ZnInSn (P4/nmm)

ZnInSn was derived from ZnInGa (P4/nmm) by replacing Ga by Sn.

We optimised the atoms and lattice with plane-wave PBEsol in our DFT code, keeping the symmetry. For comparison we relaxed it with the hybrid HSE06 (our DFT code), the machine-learned potential PET-OMAD-S and r2SCAN (our DFT code).

Computing times, on virtual CPUs of a shared Intel Xeon server
Method | k-points | One run
PBEsol (our DFT code) | 9×9×5 | 57 s on 1 CPU
r2SCAN (our DFT code) | 9×9×5 | 47 s on 1 CPU
r2SCAN-L (VASP) | 9×9×5 | not given
HSE06 (our DFT code) | 7×7×4 | 56 s on 4 CPUs
PET-OMAD-S | n/a | under 1 s on 1 CPU
One run is the wall time to compute the 6-atom cell from scratch, at fixed geometry with those k-points, plus any analysis of its bands, orbitals and charges, which differs between methods.

A machine-learned potential finds that this structure, once disturbed, distorts and gains at least 44 meV per atom. PBEsol: This metal's shear constants change too much with the k-mesh or smearing to give. HSE06 tends to make a metal's bands too wide and its moments too large, so a GGA is often nearer to measurement. The density of states is a broadened average over interpolated bands, and can be 20% or more from the value at the Fermi level itself.

Tetragonal, P4/nmm (No. 129, origin choice 1), with a = 4.424 Å, c = 7.211 Å
Zn 2c (1/2, 0, 0.265)
Sn 2a (0, 0, 0)
In 2c (0, 1/2, 0.362)

Property | Method and value
Formation energy (eV/atom) | PBEsol gives 0.120, HSE06 gives 0.139, PET-OMAD-S gives 0.107, r2SCAN gives 0.187
Volume per atom (Å³) | PBEsol gives 23.52, HSE06 gives 24.29, PET-OMAD-S gives 23.26, r2SCAN gives 24.14
Density of states at E_F (states/eV per atom) | PBEsol gives 0.40, HSE06 gives 0.36, r2SCAN gives 0.39
Highest phonon at Γ (cm⁻¹) | PBEsol gives 160, HSE06 gives 143, PET-OMAD-S gives 151, r2SCAN gives 162

It has no band gap in PBEsol. It has none in HSE06 either.

At 0 K, PBEsol finds it unstable against strain, though PBEsol in the program VASP finds no imaginary vibration at the zone centre. In PBEsol it is unstable against its elements.